Relaxed structures: PdS

In PdS, one S atom in 16 was replaced by N, Cl or Br. All runs used one cell of 32 atoms, in which the atoms and the lattice relaxed.

PdS (P42/m), relaxed in r2SCAN+D3(BJ)-ATM:
{"group": "P4_2/m", "cell": {"a": 6.45, "c": 6.616}, "sites": [["Pd", "2d", 0, 0.5, 0.5], ["Pd", "2f", 0.5, 0.5, 0.25], ["Pd", "4j", 0.0315, 0.2425, 0], ["S", "8k", 0.1923, 0.6933, 0.2711]]}

N substituting for S in PdS (P42/m), 1 in 16, relaxed in r2SCAN:
32
Lattice="-6.3875 6.3509 -0.0133 -6.4643 -6.4279 0.0079 6.4289 0.0274 6.6201" pbc="T T T"
Pd -9.408 -1.775 -0.001
Pd -2.996 -1.622 0.004
Pd -6.284 -3.396 0.1
Pd -10.04 1.667 0.118
N -5.238 -4.442 1.514
S -7.639 -2.073 1.541
S -1.18 -1.846 1.532
S -5.188 1.939 1.493
Pd -6.448 -0.043 1.634
Pd 0.121 0.244 1.601
S -4.464 -1.295 1.768
S -8.454 1.238 1.79
S -1.996 1.264 1.811
S -4.387 5.188 1.761
Pd -4.83 -3.189 3.139
Pd -3.248 -6.379 3.324
Pd -1.646 -3.363 3.326
Pd -3.221 -0.071 3.316
Pd -1.688 2.978 3.346
Pd -4.76 3.398 3.281
S -1.995 -5.143 4.824
S -4.438 -1.407 4.76
S 1.973 -1.217 4.833
Pd -6.405 -0.069 4.917
S -2.062 1.207 4.914
Pd -0.036 -0.035 5.035
S -5.153 1.875 4.998
S 1.216 1.926 5.054
S -1.214 4.425 5.094
S -1.161 -2.073 5.197
Pd 3.007 1.662 6.604
Pd 0.028 3.215 6.597

N substituting for S in PdS (P42/m), 1 in 16, relaxed in PBEsol:
32
Lattice="-6.3025 6.2729 -0.0227 -6.3945 -6.3652 0.0056 6.3575 0.0314 6.5759" pbc="T T T"
Pd -2.981 -1.605 0.006
Pd -6.19 -3.384 0.095
Pd -9.909 1.654 0.109
N -5.167 -4.407 1.513
S -7.551 -2.068 1.51
S -1.173 -1.805 1.515
S -5.12 1.903 1.469
Pd -6.377 -0.054 1.609
Pd 0.116 0.239 1.584
S -4.333 5.116 1.743
S -4.419 -1.293 1.77
S -8.347 1.225 1.765
S -1.973 1.249 1.804
Pd -4.768 -3.174 3.124
Pd -4.695 3.342 3.243
Pd -3.212 -6.314 3.296
Pd -1.624 -3.304 3.293
Pd -3.182 -0.075 3.299
Pd -1.671 2.957 3.319
S -4.386 -1.42 4.72
S -1.966 -5.077 4.773
S 1.947 -1.207 4.793
Pd -6.323 -0.078 4.866
S -2.033 1.204 4.88
S -5.06 1.829 4.93
Pd -0.037 -0.037 5.015
S 1.218 1.898 5.022
S -1.201 4.383 5.054
S -1.135 -2.064 5.171
Pd 0.037 3.183 6.544
Pd -2.956 -1.758 6.565
Pd 2.993 1.643 6.554

N substituting for S in PdS (P42/m), 1 in 16, relaxed in r2SCAN+D3(BJ)-ATM:
32
Lattice="-6.3605 6.3247 -0.0138 -6.4429 -6.4074 0.0072 6.4052 0.0303 6.6011" pbc="T T T"
Pd -9.375 -1.776 -0.003
Pd -2.987 -1.617 0.004
Pd -6.259 -3.388 0.099
Pd -10 1.66 0.115
N -5.218 -4.431 1.514
S -7.611 -2.069 1.536
S -1.177 -1.835 1.529
S -5.166 1.927 1.49
Pd -6.426 -0.046 1.629
Pd 0.119 0.241 1.597
S -4.449 -1.294 1.763
S -8.421 1.234 1.781
S -1.989 1.259 1.805
S -4.369 5.165 1.754
Pd -4.811 -3.181 3.132
Pd -3.238 -6.356 3.312
Pd -1.641 -3.346 3.315
Pd -3.209 -0.073 3.308
Pd -1.682 2.968 3.337
Pd -4.739 3.382 3.269
S -4.422 -1.408 4.748
S -1.988 -5.122 4.809
S 1.965 -1.213 4.819
Pd -6.38 -0.072 4.899
S -2.054 1.204 4.903
Pd -0.037 -0.034 5.02
S -5.129 1.862 4.977
S 1.214 1.918 5.037
S -1.209 4.41 5.077
S -1.156 -2.066 5.181
Pd 2.998 1.657 6.585
Pd 0.029 3.205 6.578

Cl substituting for S in PdS (P42/m), 1 in 16, relaxed in r2SCAN:
32
Lattice="-6.4863 6.4963 0.0054 -6.4892 -6.4992 -0.0097 6.49 0.0093 6.6535" pbc="T T T"
Pd -3.465 1.664 0.006
Pd -6.492 3.246 0.007
S -7.735 -1.991 1.516
S -1.27 -2.026 1.515
S -5.236 2.006 1.527
Cl -5.228 -4.515 1.6
Pd -0.051 -0.085 1.673
Pd -6.48 0.01 1.663
S -4.487 -1.237 1.804
S -2 1.239 1.792
S -8.474 1.254 1.776
S -4.491 5.224 1.793
Pd -1.674 -3.471 3.322
Pd -9.74 0.001 3.298
Pd -3.24 0.016 3.335
Pd -1.66 3.029 3.315
Pd -4.802 3.463 3.319
Pd -4.8 -2.955 3.397
S -2.014 -5.251 4.835
S 2.006 -1.244 4.838
S -1.993 1.262 4.844
S -4.482 -1.216 4.87
Pd -6.489 0.018 4.985
Pd 0.006 0.003 4.998
S -1.242 -2.006 5.125
S -5.241 2.022 5.108
S 1.259 2.022 5.147
S -1.248 4.502 5.122
Pd -0.008 -3.218 6.624
Pd -3.023 -1.674 6.647
Pd 3.457 -1.669 6.647
Pd -3.429 1.684 6.594

Cl substituting for S in PdS (P42/m), 1 in 16, relaxed in PBEsol:
32
Lattice="-6.4133 6.4244 0.0044 -6.415 -6.4262 -0.0074 6.4157 0.007 6.593" pbc="T T T"
Pd -3.404 1.651 0.005
Pd -6.42 3.211 0.006
S -7.656 -1.962 1.499
S -1.265 -1.994 1.497
S -5.168 1.977 1.505
Cl -5.16 -4.472 1.572
Pd -0.045 -0.072 1.668
Pd -6.407 0.01 1.655
S -4.444 -1.234 1.796
S -1.972 1.237 1.786
S -8.371 1.252 1.77
S -4.448 5.158 1.784
Pd -1.66 -3.41 3.293
Pd -9.628 0.002 3.269
Pd -3.204 0.012 3.305
Pd -1.649 3.016 3.286
Pd -4.741 3.404 3.288
Pd -4.746 -2.953 3.357
S -1.983 -5.182 4.787
S -4.44 -1.217 4.818
S 1.976 -1.241 4.787
S -1.962 1.255 4.794
Pd -6.415 0.017 4.934
Pd 0.006 0.001 4.948
S -1.237 -1.977 5.087
S -5.17 1.989 5.067
S 1.251 1.988 5.104
S -1.246 4.459 5.082
Pd -3.374 1.672 6.541
Pd -0.004 -3.189 6.568
Pd -3.009 -1.662 6.588
Pd 3.393 -1.657 6.588

Cl substituting for S in PdS (P42/m), 1 in 16, relaxed in r2SCAN+D3(BJ)-ATM:
32
Lattice="-6.4616 6.4719 0.0053 -6.4647 -6.4749 -0.01 6.4656 0.0094 6.6319" pbc="T T T"
Pd -3.45 1.659 0.006
Pd -6.467 3.234 0.006
S -7.707 -1.982 1.513
S -1.267 -2.016 1.512
S -5.214 1.997 1.523
Cl -5.207 -4.501 1.596
Pd -0.049 -0.082 1.665
Pd -6.456 0.01 1.656
S -4.472 -1.235 1.795
S -1.99 1.238 1.784
S -8.441 1.253 1.768
S -4.475 5.203 1.785
Pd -1.67 -3.455 3.311
Pd -9.702 0.002 3.286
Pd -3.228 0.016 3.323
Pd -1.654 3.02 3.304
Pd -4.783 3.448 3.308
Pd -4.782 -2.948 3.383
S -2.005 -5.23 4.821
S 1.998 -1.241 4.824
S -1.984 1.259 4.831
S -4.466 -1.215 4.855
Pd -6.465 0.018 4.97
Pd 0.006 0.003 4.983
S -1.238 -1.998 5.107
S -5.22 2.012 5.09
S 1.256 2.012 5.127
S -1.245 4.486 5.104
Pd -0.007 -3.207 6.604
Pd -3.012 -1.669 6.625
Pd 3.442 -1.664 6.625
Pd -3.417 1.68 6.574

Br substituting for S in PdS (P42/m), 1 in 16, relaxed in r2SCAN:
32
Lattice="-6.5047 6.5307 -0.001 -6.4941 -6.5202 -0.0092 6.5047 -0.001 6.6752" pbc="T T T"
Pd -9.53 -1.659 -0.008
Pd -3.473 1.67 0.007
Pd -6.513 3.258 0.006
S -1.296 -2.073 1.518
S -7.75 -1.987 1.505
S -5.25 2.018 1.526
Br -5.225 -4.534 1.615
Pd -0.075 -0.134 1.695
Pd -6.486 0.013 1.666
S -4.49 -1.225 1.823
S -8.481 1.246 1.778
S -2.008 1.236 1.792
S -4.507 5.233 1.801
Pd -1.685 -3.504 3.328
Pd -3.241 0.033 3.345
Pd -1.659 3.045 3.309
Pd -4.812 3.474 3.322
Pd -3.255 6.51 3.316
Pd -4.79 -2.923 3.45
S -1.966 1.275 4.83
S -2.015 -5.282 4.853
S 2.013 -1.259 4.854
S -4.484 -1.174 4.909
Pd -6.505 0.031 5.006
Pd 0.017 0.008 4.99
S -1.26 -1.995 5.112
S -5.248 2.04 5.114
S -1.251 4.516 5.138
S 1.271 2.038 5.174
Pd -0.022 -3.209 6.613
Pd -3.395 1.688 6.585
Pd 3.46 -1.695 6.67

Br substituting for S in PdS (P42/m), 1 in 16, relaxed in PBEsol:
32
Lattice="-6.4314 6.4599 -0.0023 -6.4184 -6.4469 -0.0065 6.4294 -0.0043 6.6145" pbc="T T T"
Pd -9.44 -1.641 -0.006
Pd -3.412 1.656 0.006
Pd -6.443 3.221 0.005
S -7.669 -1.956 1.489
S -1.292 -2.045 1.5
S -5.182 1.989 1.504
Br -5.156 -4.491 1.588
Pd -0.072 -0.126 1.693
Pd -6.412 0.013 1.659
S -4.445 -1.223 1.815
S -8.378 1.244 1.772
S -1.977 1.235 1.785
S -4.464 5.167 1.792
Pd -1.674 -3.444 3.301
Pd -3.204 0.032 3.315
Pd -1.644 3.034 3.279
Pd -4.749 3.413 3.291
Pd -3.219 6.439 3.285
Pd -4.732 -2.918 3.416
S -1.984 -5.215 4.805
S 1.983 -1.259 4.802
S -1.933 1.269 4.777
S -4.44 -1.17 4.858
Pd 0.019 0.005 4.932
Pd -6.43 0.03 4.958
S -1.257 -1.964 5.071
S -5.178 2.009 5.076
S 1.263 2.003 5.13
S -1.249 4.473 5.097
Pd -3.338 1.676 6.531
Pd -0.02 -3.178 6.555
Pd 3.396 -1.686 6.611

Br substituting for S in PdS (P42/m), 1 in 16, relaxed in r2SCAN+D3(BJ)-ATM:
32
Lattice="-6.4809 6.5066 -0.0016 -6.4688 -6.4945 -0.009 6.4803 -0.0022 6.6534" pbc="T T T"
Pd -9.496 -1.653 -0.008
Pd -3.458 1.666 0.007
Pd -6.489 3.246 0.005
S -1.293 -2.064 1.515
S -7.722 -1.977 1.502
S -5.229 2.01 1.523
Br -5.203 -4.518 1.612
Pd -0.074 -0.131 1.688
Pd -6.462 0.013 1.66
S -4.474 -1.222 1.814
S -8.448 1.244 1.77
S -1.998 1.234 1.784
S -4.492 5.212 1.792
Pd -1.68 -3.489 3.318
Pd -3.228 0.034 3.334
Pd -1.653 3.036 3.298
Pd -4.794 3.459 3.311
Pd -3.243 6.486 3.305
Pd -4.771 -2.914 3.438
S -2.005 -5.261 4.84
S 2.005 -1.257 4.84
S -1.956 1.272 4.816
S -4.468 -1.171 4.895
Pd -6.48 0.031 4.991
Pd 0.018 0.007 4.973
S -1.257 -1.986 5.093
S -5.227 2.031 5.096
S -1.249 4.5 5.119
S 1.268 2.028 5.154
Pd -0.021 -3.198 6.592
Pd 3.445 -1.692 6.648
Pd -3.382 1.684 6.565
